Relaxed structures from a DFT study of interstitial Si in GeSe2 (I-42d)

They can include metastable forms and reference structures, such as a clean host or a free molecule. Learned potentials proposed many of the starting structures, and made any amorphous part.

A periodic cell (Ge16Se32Si, charge -1, atomic moments summing to 0.7 μB), relaxed in r2SCAN+rVV10:
49
Lattice="-11.5864 0 0 0 -11.5864 0 -5.7932 -5.7932 9.6418" pbc="T T T"
Ge -11.527 -0.161 0.113
Ge -5.826 -11.672 0.222
Se -4.179 -4.35 0.422
Se -1.716 -7.017 0.454
Se -10.049 -10.34 1.282
Se -7.136 -7.142 1.342
Se -10.214 -4.41 1.35
Se -4.326 -10.223 1.385
Se -7.177 -1.597 1.373
Se -1.46 -1.472 1.376
Ge -11.561 -8.701 2.179
Ge -5.713 -8.673 2.486
Ge -5.688 -3.256 2.497
Ge -11.632 -2.928 2.566
Se -10.095 -7.214 3.399
Se -7.633 -4.457 3.528
Se -12.911 -10.097 3.61
Se -4.218 -7.192 3.6
Se -7.229 -10.018 3.712
Se -13.152 -4.394 3.653
Se -10.257 -13.077 3.851
Se -4.566 -13.128 3.863
Ge -14.321 -8.635 4.783
Ge -8.735 -8.524 4.794
Ge -8.831 -3.066 4.9
Ge -3.019 -2.948 4.89
Se -4.226 -10.126 5.849
Se -13.088 -13.133 6.014
Se -10.193 -9.905 6.026
Se -7.251 -7.088 5.982
Se -12.958 -7.252 6.143
Se -7.264 -13.393 6.192
Se -10.249 -4.491 6.161
Se -4.342 -4.439 6.19
Ge -14.482 -11.598 7.132
Ge -8.693 -5.791 7.349
Ge -14.441 -5.855 7.363
Ge -8.876 -10.459 7.906
Si -8.511 -12.751 7.983
Se -6.741 -9.507 7.984
Se -10.594 -13.605 8.18
Se -16.021 -12.857 8.393
Se -13.008 -10.259 8.389
Se -15.859 -7.368 8.516
Se -13.018 -16.008 8.606
Se -7.136 -16.045 8.555
Se -10.08 -7.21 8.612
Ge -5.848 -11.209 9.396
Ge -11.538 -11.803 9.451

A periodic cell (Ge16Se32Si, charge -2), relaxed in r2SCAN+rVV10:
49
Lattice="-11.5864 0 0 0 -11.5864 0 -5.7932 -5.7932 9.6418" pbc="T T T"
Ge -5.536 -11.491 0.011
Ge -11.707 -11.714 0.26
Si -7.473 -8.817 0.847
Se -9.596 -9.998 0.949
Se -1.227 -7.355 1.018
Se -7.174 -1.304 1.065
Se -7.584 -6.579 1.207
Se -4.39 -4.192 1.154
Se -1.769 -1.721 1.181
Se -10.247 -4.327 1.331
Se -4.044 -10.55 1.554
Ge -11.218 -8.694 2.183
Ge -11.839 -2.933 2.45
Ge -5.819 -2.759 2.41
Ge -5.775 -9.241 2.486
Se -12.742 -10.102 3.304
Se -4.477 -7.425 3.356
Se -10.283 -13.003 3.519
Se -7.316 -4.209 3.532
Se -9.985 -7.256 3.576
Se -4.372 -13.098 3.806
Se -13.102 -4.437 3.778
Se -7.154 -10.424 4.067
Ge -2.735 -8.6 4.55
Ge -8.837 -14.423 4.751
Ge -8.618 -8.758 4.832
Ge -3.043 -3.074 5.011
Se -4.164 -10.108 5.725
Se -10.182 -4.481 5.797
Se -13.052 -13.087 5.961
Se -13.206 -7.157 5.957
Se -7.202 -7.237 5.954
Se -10.133 -10.099 6.074
Se -7.406 -13.173 6.151
Se -4.444 -4.458 6.234
Ge -14.385 -11.468 7.063
Ge -8.667 -5.779 7.117
Ge -8.711 -11.549 7.305
Ge -14.604 -5.955 7.693
Se -15.937 -12.842 8.213
Se -12.961 -9.94 8.167
Se -10.268 -7.196 8.188
Se -7.193 -10.046 8.329
Se -16.407 -7.442 8.36
Se -7.406 -16.042 8.529
Se -12.363 -15.383 8.539
Se -10.184 -12.94 8.555
Ge -5.752 -11.475 9.55
Ge -11.665 -11.365 9.554

A periodic cell (Ge16Se32Si, charge -2), relaxed in r2SCAN+rVV10:
49
Lattice="-11.5864 0 0 0 -11.5864 0 -5.7932 -5.7932 9.6418" pbc="T T T"
Ge -5.916 -11.526 0.14
Ge -11.366 -11.697 0.204
Se -4.284 -4.577 0.588
Se -1.701 -7.105 0.777
Se -4.439 -10.062 1.308
Se -1.335 -1.571 1.286
Se -10.161 -4.519 1.391
Se -7.434 -7.064 1.526
Se -7.394 -1.16 1.477
Se -9.843 -10.561 1.571
Ge -11.257 -8.588 2.084
Ge -5.921 -2.998 2.18
Ge -5.835 -8.551 2.474
Ge -11.568 -3.01 2.571
Se -4.349 -13.168 3.492
Se -12.808 -10.011 3.461
Se -4.282 -7.165 3.598
Se -13.028 -4.462 3.731
Se -7.382 -4.333 3.653
Se -7.255 -9.936 3.752
Se -10.118 -7.149 3.754
Se -10.205 -13.146 3.86
Ge -14.313 -8.684 4.625
Ge -3 -2.975 4.757
Ge -8.624 -14.506 4.992
Ge -8.707 -8.489 4.963
Se -7.002 -12.95 5.746
Se -4.284 -10.102 5.728
Se -13.168 -13.064 5.941
Se -13.004 -7.254 6.023
Se -9.973 -10.124 6.095
Se -4.385 -4.412 6.053
Se -7.2 -7.138 6.233
Se -10.027 -4.276 6.376
Ge -8.182 -11.347 7.048
Ge -14.608 -11.571 7.081
Ge -14.488 -5.849 7.238
Ge -8.611 -5.761 7.538
Se -6.725 -9.782 8.112
Se -10.849 -13.36 8.326
Se -13.234 -10.119 8.345
Se -13.045 -15.934 8.381
Se -15.95 -12.982 8.429
Se -15.896 -7.334 8.419
Se -10.136 -7.189 8.689
Se -7.094 -15.983 8.767
Si -9.103 -12.094 9.034
Ge -5.82 -11.437 9.522
Ge -11.956 -11.671 9.573

A periodic cell (Ge16Se32Si, charge -3, atomic moments summing to 0.7 μB), relaxed in r2SCAN+rVV10:
49
Lattice="-11.5864 0 0 0 -11.5864 0 -5.7932 -5.7932 9.6418" pbc="T T T"
Ge -10.984 -5.873 0.046
Ge -5.952 -5.827 0.004
Ge -5.797 -11.348 0.069
Se -1.248 -7.052 0.996
Se -4.524 -4.298 1.103
Se -1.31 -1.435 1.074
Se -10.192 -10.168 1.239
Se -7.292 -1.315 1.156
Se -4.325 -10.07 1.426
Se -7.215 -7.221 1.441
Se -9.861 -4.412 1.602
Ge -11.694 -8.705 2.333
Ge -11.552 -2.912 2.299
Ge -5.885 -2.798 2.36
Ge -5.678 -8.545 2.67
Se -4.157 -13.055 3.282
Se -10.228 -7.237 3.545
Se -13.007 -4.392 3.459
Se -10.167 -13.045 3.604
Se -13.176 -9.923 3.612
Se -7.268 -10.046 3.697
Se -7.124 -4.217 3.781
Se -4.276 -7.154 3.873
Ge -2.893 -2.981 4.646
Ge -8.852 -8.657 4.796
Ge -8.797 -14.48 4.876
Ge -14.432 -8.594 5.404
Se -13.035 -13.006 5.744
Se -10.378 -10.144 5.854
Se -7.436 -7.132 5.933
Se -4.847 -11.101 5.998
Se -12.915 -6.776 5.951
Se -10.272 -4.374 5.964
Se -7.409 -13.009 6.114
Se -4.244 -4.168 6.092
Ge -14.553 -11.994 7.222
Ge -8.931 -11.501 7.157
Ge -8.785 -5.699 7.269
Ge -14.45 -5.731 7.515
Si -5.564 -10.099 7.918
Se -16.066 -8.139 8.048
Se -13.21 -10.299 8.298
Se -7.275 -15.942 8.427
Se -10.259 -13.018 8.422
Se -7.788 -9.814 8.371
Se -12.837 -15.657 8.451
Se -10.17 -7.1 8.585
Se -15.483 -13.449 8.825
Ge -17.108 -5.949 9.304

A periodic cell (Ge16Se32Si, charge -3, atomic moments summing to 0.6 μB), relaxed in r2SCAN+rVV10:
49
Lattice="-11.5864 0 0 0 -11.5864 0 -5.7932 -5.7932 9.6418" pbc="T T T"
Ge -5.719 -11.543 0.069
Si -10.635 -3.841 0.887
Se -10.264 -10.209 0.96
Se -1.518 -7.308 1.07
Se -4.362 -4.346 1.085
Se -7.228 -7.276 1.22
Se -7.157 -1.491 1.248
Se -1.748 -1.14 1.243
Se -4.264 -10.122 1.318
Se -8.848 -4.375 2.078
Ge -11.627 -8.784 2.229
Ge -5.771 -8.686 2.435
Ge -11.968 -2.637 2.41
Ge -5.677 -2.909 2.487
Se -13.095 -10.113 3.525
Se -10.23 -7.308 3.46
Se -4.204 -12.991 3.581
Se -7.292 -10.148 3.554
Se -13.182 -4.294 3.6
Se -10.456 -12.985 3.745
Se -4.386 -7.222 3.679
Se -6.6 -4.213 4.2
Ge -8.873 -3.138 4.33
Ge -8.797 -8.72 4.712
Ge -14.393 -8.606 4.828
Ge -14.544 -14.5 4.94
Se -7.564 -13.13 5.776
Se -4.292 -10.18 5.827
Se -10.263 -4.442 5.796
Se -7.389 -7.251 5.917
Se -10.278 -10.071 5.963
Se -13.04 -7.174 6.033
Se -13.058 -13.007 6.051
Se -4.207 -4.279 6.345
Ge -8.846 -11.648 7.053
Ge -8.826 -5.761 7.114
Ge -14.548 -11.582 7.198
Ge -14.518 -5.907 7.663
Se -7.376 -10.193 8.196
Se -7.364 -15.955 8.27
Se -12.776 -15.907 8.38
Se -10.258 -13.053 8.357
Se -16.031 -12.982 8.387
Se -13.07 -10.142 8.379
Se -10.155 -7.226 8.43
Se -16.136 -8.271 8.8
Ge -5.863 -6.057 9.377
Ge -11.641 -11.599 9.606
Ge -5.929 -11.522 9.558

A periodic cell (Ge16Se32Si), relaxed in r2SCAN+rVV10:
49
Lattice="-11.5864 0 0 0 -11.5864 0 -5.7932 -5.7932 9.6418" pbc="T T T"
Ge -5.885 -5.796 0.015
Ge -11.509 -11.431 0.102
Ge -11.606 -5.923 0.051
Se -1.431 -1.429 1.049
Se -4.369 -10.156 1.101
Se -7.25 -1.416 1.09
Se -7.312 -7.291 1.186
Se -10.174 -4.405 1.177
Se -4.444 -4.343 1.218
Se -1.463 -7.258 1.313
Se -10.132 -10.063 1.43
Ge -5.836 -8.753 2.345
Ge -11.66 -2.906 2.285
Ge -5.869 -2.851 2.37
Ge -11.615 -8.63 2.685
Se -10.25 -12.958 3.425
Se -7.474 -4.277 3.439
Se -7.276 -10.192 3.544
Se -13.173 -4.309 3.45
Se -4.453 -12.996 3.597
Se -13.207 -10.191 3.58
Se -4.431 -7.299 3.555
Se -9.761 -7.072 4.287
Ge -8.893 -14.389 4.701
Ge -2.928 -2.841 4.726
Ge -3.04 -8.761 4.809
Ge -8.337 -8.808 5.147
Se -4.356 -4.335 5.938
Se -7.352 -13.152 6.009
Se -13.075 -13.018 5.976
Se -10.064 -10.22 6.032
Se -13.128 -7.307 5.952
Se -10.57 -3.909 6.005
Se -4.426 -10.214 6.073
Si -9.547 -5.878 6.289
Ge -7.148 -5.471 6.383
Se -6.734 -7.853 6.598
Ge -14.535 -11.641 7.225
Ge -14.496 -5.78 7.15
Ge -8.774 -11.738 7.291
Se -10.239 -7.1 8.111
Se -13.094 -15.877 8.349
Se -15.965 -13.113 8.416
Se -13.09 -10.177 8.397
Se -7.208 -15.916 8.542
Se -10.246 -13.106 8.536
Se -7.348 -10.329 8.549
Se -15.841 -7.121 8.535
Ge -11.625 -5.749 9.494

A periodic cell (Ge16Se32Si), relaxed in r2SCAN+rVV10:
49
Lattice="-11.5864 0 0 0 -11.5864 0 -5.7932 -5.7932 9.6418" pbc="T T T"
Ge -11.56 -0.13 0.038
Ge -5.851 -11.681 0.206
Se -4.259 -4.372 0.636
Se -1.499 -7.049 0.691
Se -10.137 -10.12 1.084
Se -7.224 -7.196 1.326
Se -10.08 -4.354 1.347
Se -4.371 -10.245 1.394
Se -7.206 -1.612 1.367
Se -1.408 -1.438 1.378
Ge -11.607 -8.651 2.185
Ge -5.791 -8.706 2.485
Ge -5.71 -3.177 2.534
Ge -11.554 -2.908 2.536
Se -13.053 -10.021 3.441
Se -10.189 -7.204 3.425
Se -4.354 -7.17 3.61
Se -7.526 -4.489 3.594
Se -13.1 -4.368 3.604
Se -7.299 -10.095 3.671
Se -10.167 -13.074 3.826
Se -4.509 -13.086 3.833
Ge -8.826 -8.657 4.777
Ge -14.395 -8.563 4.752
Ge -8.772 -3.069 4.917
Ge -2.948 -2.919 4.85
Se -4.213 -10.12 5.838
Se -7.37 -7.195 5.948
Se -13.019 -13.069 5.951
Se -10.163 -10.07 6.094
Se -12.965 -7.245 6.09
Se -10.263 -4.47 6.124
Se -4.3 -4.392 6.139
Se -7.257 -13.351 6.237
Ge -14.422 -11.568 7.105
Ge -8.778 -5.856 7.311
Ge -14.434 -5.835 7.318
Si -8.45 -12.815 8.098
Ge -8.872 -10.478 8.088
Se -6.712 -9.551 8.069
Se -10.547 -13.62 8.265
Se -15.949 -12.873 8.347
Se -12.969 -10.248 8.403
Se -7.207 -16.084 8.461
Se -15.864 -7.33 8.483
Se -13.026 -16.007 8.588
Se -10.153 -7.263 8.592
Ge -5.689 -11.22 9.429
Ge -11.57 -11.824 9.516

A periodic cell (Ge16Se32Si, atomic moments summing to 1.3 μB), relaxed in r2SCAN+rVV10:
49
Lattice="-11.5864 0 0 0 -11.5864 0 -5.7932 -5.7932 9.6418" pbc="T T T"
Ge -5.895 -5.793 0.017
Ge -11.479 -11.423 0.075
Ge -0.043 -5.959 0.058
Se -1.414 -1.412 1.023
Se -4.372 -10.165 1.089
Se -7.255 -1.399 1.103
Se -7.314 -7.303 1.177
Se -10.194 -4.436 1.182
Se -4.444 -4.337 1.208
Se -1.512 -7.343 1.275
Se -10.153 -10.062 1.455
Ge -5.83 -8.757 2.336
Ge -11.65 -2.893 2.271
Ge -5.86 -2.835 2.365
Ge -11.69 -8.673 2.694
Se -10.215 -12.959 3.401
Se -13.162 -4.299 3.426
Se -7.405 -4.267 3.529
Se -4.426 -12.996 3.591
Se -13.259 -10.237 3.612
Se -7.274 -10.177 3.554
Se -4.435 -7.303 3.556
Se -9.691 -6.997 4.277
Ge -8.887 -14.385 4.717
Ge -2.92 -2.853 4.721
Ge -3.064 -8.772 4.822
Ge -8.319 -8.761 5.141
Se -13.134 -7.325 5.945
Se -4.352 -4.349 5.903
Se -7.357 -13.121 6.012
Se -13.081 -13.031 5.979
Se -10.041 -10.162 6.037
Se -10.574 -3.899 6.009
Se -4.446 -10.222 6.097
Si -9.552 -5.87 6.313
Ge -7.208 -5.535 6.434
Se -6.699 -7.85 6.631
Ge -14.481 -5.766 7.128
Ge -14.548 -11.654 7.23
Ge -8.781 -11.713 7.293
Se -10.273 -7.129 8.108
Se -13.088 -15.863 8.333
Se -15.974 -13.133 8.417
Se -13.099 -10.182 8.388
Se -7.15 -15.866 8.493
Se -10.263 -13.092 8.515
Se -15.805 -7.113 8.534
Se -7.349 -10.332 8.57
Ge -11.633 -5.748 9.482

A periodic cell (Ge16Se32Si, charge -2), relaxed in r2SCAN+rVV10:
49
Lattice="-11.5864 0 0 0 -11.5864 0 -5.7932 -5.7932 9.6418" pbc="T T T"
Ge -5.843 -11.654 0.233
Ge -11.443 -0.155 0.178
Se -1.839 -7.011 0.333
Se -4.204 -4.296 0.362
Se -10.279 -4.456 1.315
Se -1.464 -1.478 1.346
Se -4.335 -10.227 1.408
Se -7.125 -7.128 1.359
Se -7.186 -1.594 1.374
Se -9.953 -10.519 1.471
Ge -11.502 -8.676 2.047
Ge -5.696 -8.651 2.509
Ge -5.695 -3.264 2.482
Ge -11.678 -2.967 2.535
Se -10.063 -7.212 3.404
Se -7.622 -4.464 3.535
Se -4.158 -7.209 3.598
Se -13.187 -4.425 3.644
Se -12.817 -10.096 3.651
Se -4.556 -13.127 3.835
Se -7.181 -9.975 3.783
Se -10.298 -13.147 3.852
Ge -14.263 -8.687 4.775
Ge -8.683 -8.413 4.8
Ge -8.852 -3.101 4.902
Ge -3.051 -2.97 4.88
Se -4.238 -10.114 5.858
Se -13.12 -13.17 6.018
Se -10.193 -9.775 5.991
Se -12.942 -7.238 6.134
Se -7.195 -7.035 6.072
Se -7.309 -13.38 6.16
Se -10.224 -4.507 6.217
Se -4.372 -4.452 6.192
Ge -14.515 -11.618 7.122
Ge -14.449 -5.871 7.351
Ge -8.624 -5.739 7.432
Ge -8.912 -10.414 7.841
Si -8.588 -12.695 7.912
Se -6.739 -9.537 7.962
Se -10.642 -13.595 8.172
Se -16.025 -12.905 8.399
Se -13.027 -10.276 8.362
Se -15.858 -7.384 8.497
Se -13.035 -16.004 8.595
Se -10.073 -7.167 8.629
Se -7.08 -15.995 8.664
Ge -11.543 -11.789 9.448
Ge -5.912 -11.278 9.361

A periodic cell (Ge16Se32Si, charge -3, atomic moments summing to 0.7 μB), relaxed in r2SCAN+rVV10:
49
Lattice="-11.5864 0 0 0 -11.5864 0 -5.7932 -5.7932 9.6418" pbc="T T T"
Ge -11.432 -0.204 0.168
Ge -5.7 -0.17 0.277
Se -1.849 -6.916 0.406
Se -4.241 -4.255 0.391
Se -10.266 -4.445 1.349
Se -7.127 -1.693 1.348
Se -1.447 -1.529 1.347
Se -7.328 -6.787 1.391
Se -9.917 -10.632 1.493
Se -4.172 -10.511 1.528
Ge -11.41 -8.696 1.922
Ge -5.738 -8.674 2.226
Ge -5.735 -3.372 2.541
Ge -11.654 -2.959 2.59
Se -10.039 -7.231 3.371
Se -4.223 -7.207 3.508
Se -12.796 -10.012 3.575
Se -7.757 -4.447 3.58
Se -7.182 -9.992 3.714
Se -13.166 -4.428 3.683
Se -4.617 -13.226 3.906
Se -10.328 -13.095 3.922
Ge -14.302 -8.61 4.661
Ge -8.661 -8.48 4.739
Ge -3.043 -3.003 4.934
Ge -8.878 -3.036 4.985
Se -4.233 -10.117 5.728
Se -13.133 -13.163 6.041
Se -10.202 -9.807 5.957
Se -7.187 -7.037 5.99
Se -12.941 -7.243 6.097
Se -7.33 -13.345 6.268
Se -10.223 -4.473 6.29
Se -4.31 -4.479 6.287
Ge -14.518 -11.544 7.07
Ge -14.382 -5.914 7.417
Ge -8.593 -5.761 7.402
Ge -8.955 -10.373 7.859
Se -6.764 -9.512 7.912
Si -8.633 -12.656 8.006
Se -12.993 -10.17 8.206
Se -10.676 -13.563 8.33
Se -16.025 -12.805 8.383
Se -15.85 -7.44 8.485
Se -10.036 -7.244 8.516
Se -12.958 -16.081 8.691
Se -7.051 -16.023 8.661
Ge -5.926 -11.203 9.369
Ge -11.663 -11.689 9.483

A periodic cell (Ge16Se32Si, charge -1, atomic moments summing to 0.7 μB), relaxed in r2SCAN+rVV10:
49
Lattice="-11.5864 0 0 0 -11.5864 0 -5.7932 -5.7932 9.6418" pbc="T T T"
Ge -5.892 -5.804 0.006
Ge -11.431 -11.374 0.137
Ge -11.645 -6.024 0.129
Se -7.256 -1.403 1.045
Se -1.365 -1.427 1.007
Se -4.42 -10.162 1.056
Se -7.334 -7.319 1.14
Se -10.172 -4.443 1.149
Se -4.452 -4.338 1.193
Se -1.498 -7.376 1.337
Se -10.177 -10.043 1.546
Ge -5.869 -8.763 2.337
Ge -11.62 -2.912 2.255
Ge -5.863 -2.816 2.336
Ge -11.712 -8.692 2.962
Se -10.202 -12.962 3.387
Se -13.513 -10.319 3.445
Se -13.141 -4.289 3.437
Se -7.409 -4.269 3.446
Se -4.417 -12.965 3.532
Se -7.273 -10.185 3.59
Se -4.523 -7.31 3.601
Se -9.546 -6.902 4.319
Ge -8.861 -14.395 4.68
Ge -2.909 -14.398 4.691
Ge -3.12 -8.838 4.787
Ge -8.301 -8.741 5.175
Se -13.154 -7.334 5.832
Se -4.359 -4.338 5.844
Se -7.351 -13.131 6.002
Se -13.079 -12.984 5.956
Se -10.042 -10.19 6.008
Se -10.533 -3.897 5.986
Se -4.486 -10.187 6.191
Si -9.422 -5.817 6.341
Ge -7.068 -5.466 6.499
Se -6.741 -7.859 6.721
Ge -14.505 -5.796 7.067
Ge -14.57 -11.662 7.234
Ge -8.772 -11.716 7.292
Se -10.236 -7.098 8.095
Se -13.119 -15.871 8.251
Se -15.964 -13.151 8.445
Se -13.108 -10.195 8.395
Se -10.265 -13.1 8.495
Se -15.792 -7.097 8.528
Se -7.165 -15.863 8.606
Se -7.325 -10.381 8.592
Ge -11.657 -5.734 9.421

A periodic cell (Ge32Se64Si, charge +2), relaxed in r2SCAN+rVV10:
97
Lattice="0 -11.5864 -9.6418 -11.5864 0 -9.6418 11.5864 0 -9.6418" pbc="T T T"
Se -1.36 -10.05 -25.284
Ge 2.887 -8.69 -24.039
Se -4.322 -10.161 -23.007
Se 1.463 -10.123 -22.799
Se -1.533 -7.145 -22.846
Ge 2.875 -5.762 -21.658
Se -7.192 -10.146 -20.579
Se -1.479 -10.158 -20.532
Se 4.466 -10.24 -20.498
Se -4.42 -7.324 -20.509
Se 1.299 -7.143 -20.507
Se -1.593 -4.274 -20.444
Ge -0.038 -5.742 -19.175
Si -2.909 -2.901 -18.696
Se 7.267 -10.171 -18.051
Se -4.383 -10.141 -18.103
Se 1.393 -10.13 -18.128
Se -9.953 -9.909 -18.096
Se -7.444 -7.472 -18.091
Se -1.498 -7.211 -18.052
Se 4.376 -7.248 -18.122
Se 1.461 -4.241 -18.143
Se -4.621 -4.689 -18.029
Se -1.191 -1.115 -18.024
Ge -5.875 -8.788 -16.86
Ge -0.034 -8.704 -16.894
Ge 5.801 -8.681 -16.893
Ge -5.916 -3.003 -16.85
Ge 0.105 -2.801 -16.848
Se -1.454 -4.269 -15.835
Se -4.363 -1.532 -15.831
Se -1.487 -10.155 -15.713
Se 4.349 -10.135 -15.727
Se 1.416 -7.251 -15.724
Se 7.253 -7.229 -15.712
Se -7.345 -4.428 -15.654
Se 4.342 -4.324 -15.725
Se 1.529 -1.372 -15.652
Se -7.267 -10.188 -15.554
Se -4.456 -7.33 -15.634
Se -10.135 -7.192 -15.553
Ge 2.884 -8.693 -14.553
Ge -2.927 -8.734 -14.479
Ge 8.7 -8.646 -14.484
Ge -2.906 -2.899 -14.524
Ge 2.939 -2.888 -14.477
Se -1.494 -7.218 -13.361
Se -4.349 -4.353 -13.351
Se -1.466 -1.439 -13.358
Se 1.485 -10.165 -13.342
Se 4.285 -7.219 -13.347
Se 1.408 -4.29 -13.345
Se 7.155 -4.264 -13.279
Se -7.221 -1.505 -13.347
Se -4.277 -10.236 -13.197
Se -7.277 -7.257 -13.157
Se -10.166 -4.327 -13.216
Se 4.353 -1.466 -13.215
Ge 2.982 -11.575 -12.172
Ge 2.789 -5.811 -12.173
Ge -2.91 -5.787 -12.11
Ge 8.482 -5.784 -12.068
Ge -2.907 -0.008 -12.116
Ge 2.896 -0.034 -12.015
Se -1.396 -10.064 -10.857
Se -4.342 -7.222 -10.889
Se 1.376 -7.239 -10.941
Se 4.258 -4.44 -10.909
Se -1.473 -4.334 -10.915
Se -4.344 -1.462 -10.921
Se -10.073 -1.361 -10.908
Se -7.251 -4.332 -10.83
Se 1.43 -1.462 -10.836
Se 7.365 -1.523 -10.804
Ge 0.27 -11.342 -9.73
Ge 5.504 -6.047 -9.738
Ge -5.776 -5.781 -9.665
Ge -0.035 -5.78 -9.709
Ge -5.776 -0.016 -9.708
Ge -0.041 -0.012 -9.67
Ge 5.811 -0.057 -9.532
Se -1.428 -7.237 -8.459
Se 1.403 -4.363 -8.476
Se -4.337 -4.331 -8.468
Se 4.314 -1.56 -8.499
Se -1.477 -1.459 -8.465
Se -7.213 -1.428 -8.467
Ge -5.777 -2.883 -7.267
Ge -0.034 -2.911 -7.273
Ge 0.065 -8.594 -7.222
Se 1.43 -1.472 -6.084
Se -1.466 -4.355 -6.045
Se -4.347 -1.439 -6.036
Ge -2.903 -2.897 -4.86
Ge 2.836 -2.909 -4.838
Se -1.375 -1.53 -3.637
Ge -2.706 -0.015 -2.423

A periodic cell (Ge32Se64Si, charge +4), relaxed in r2SCAN+rVV10:
97
Lattice="0 -11.5864 -9.6418 -11.5864 0 -9.6418 11.5864 0 -9.6418" pbc="T T T"
Se -1.373 -10.124 -25.229
Se -1.455 -7.149 -22.97
Se -4.318 -10.086 -22.85
Se 1.47 -10.101 -22.861
Ge 2.91 -11.583 -21.707
Ge -2.881 -11.542 -21.637
Se 4.535 -10.212 -20.586
Se 1.276 -7.176 -20.59
Se -1.473 -4.245 -20.599
Se -7.296 -10.13 -20.479
Se -1.399 -10.105 -20.482
Se -4.21 -7.238 -20.489
Ge -5.817 -11.563 -19.304
Ge 0.04 -11.55 -19.278
Ge 5.774 -5.836 -19.275
Ge 5.748 -11.582 -19.141
Ge 0.069 -5.808 -19.14
Se -4.366 -10.068 -18.155
Se 1.475 -10.081 -18.096
Se 4.34 -7.306 -18.091
Se 1.455 -4.232 -18.099
Se -10.205 -10.321 -18.012
Se 7.26 -10.212 -18.007
Se -1.444 -7.174 -18.003
Se -7.159 -7.063 -18.01
Se -4.235 -4.303 -17.988
Se -1.545 -1.493 -17.986
Ge -11.578 -8.7 -16.884
Ge -5.786 -8.685 -16.883
Ge 0.037 -8.682 -16.852
Ge 5.778 -8.709 -16.851
Ge -0.018 -3.055 -16.688
Ge -5.76 -2.743 -16.687
Se -1.481 -10.125 -15.753
Se -7.273 -10.128 -15.74
Se -10.092 -7.261 -15.736
Se 7.291 -7.264 -15.748
Se 4.302 -4.333 -15.721
Se 4.366 -10.156 -15.635
Se -4.404 -7.262 -15.586
Se 1.446 -7.236 -15.632
Se -7.137 -4.326 -15.629
Se 1.358 -1.473 -15.625
Se -1.519 -4.421 -15.525
Se -4.262 -1.375 -15.522
Ge -8.68 -8.694 -14.478
Ge -2.875 -8.699 -14.48
Ge 2.908 -8.696 -14.47
Ge 8.689 -8.687 -14.476
Ge -8.671 -2.888 -14.462
Ge 2.896 -2.91 -14.462
Ge -2.889 -2.898 -14.284
Se -10.105 -4.422 -13.364
Se 7.183 -4.269 -13.415
Se 4.332 -1.375 -13.367
Se -4.317 -10.237 -13.327
Se 1.45 -10.154 -13.303
Se 4.363 -7.232 -13.307
Se -7.244 -7.282 -13.225
Se -1.457 -7.295 -13.215
Se -4.348 -4.373 -13.169
Se 1.471 -4.3 -13.184
Se -7.247 -1.498 -13.185
Se -1.428 -1.421 -13.173
Ge 8.555 -5.77 -12.26
Ge 2.893 -11.569 -12.083
Ge -8.682 -5.803 -12.065
Ge 2.917 -5.82 -12.088
Ge -2.895 -5.844 -11.998
Se 7.286 -1.556 -10.96
Se 4.427 -4.337 -10.945
Se -10.206 -1.465 -10.943
Se -1.566 -10.148 -10.847
Se -4.379 -7.28 -10.844
Se 1.516 -7.258 -10.844
Se -7.304 -4.384 -10.788
Se -1.439 -4.392 -10.829
Se -4.339 -1.408 -10.829
Se 1.527 -1.416 -10.794
Ge 0.012 -11.537 -9.808
Ge 5.798 -5.85 -9.809
Ge 0.044 -5.821 -9.665
Si 8.699 -2.9 -9.653
Se -1.409 -7.313 -8.512
Se -4.381 -4.356 -8.473
Se 1.491 -4.38 -8.467
Se 4.355 -1.562 -8.454
Se -7.263 -1.416 -8.46
Se -1.392 -1.441 -8.472
Ge -5.831 -2.901 -7.301
Ge 0.058 -2.899 -7.304
Se -1.409 -4.359 -6.138
Se 1.508 -1.466 -6.08
Se -4.364 -1.443 -6.132
Ge -2.884 -2.901 -5.021
Se -1.366 -1.529 -3.776
Ge -2.74 -0.031 -2.62
